Relaxed structures: RbBiO2

In RbBiO2, every Rb atom was replaced by K or Cs. Each began in the structure of RbBiO2, and the atoms and the lattice relaxed within its symmetry.

KBiO2 (R-3m), held on the lattice of RbBiO2, relaxed in PBE (Quantum ESPRESSO):
{"group": "R-3m", "cell": {"a": 3.661, "c": 19.784}, "sites": [["Bi", "3a", 0, 0, 0], ["K", "3b", 0, 0, 0.5], ["O", "6c", 0, 0, 0.2676]]}
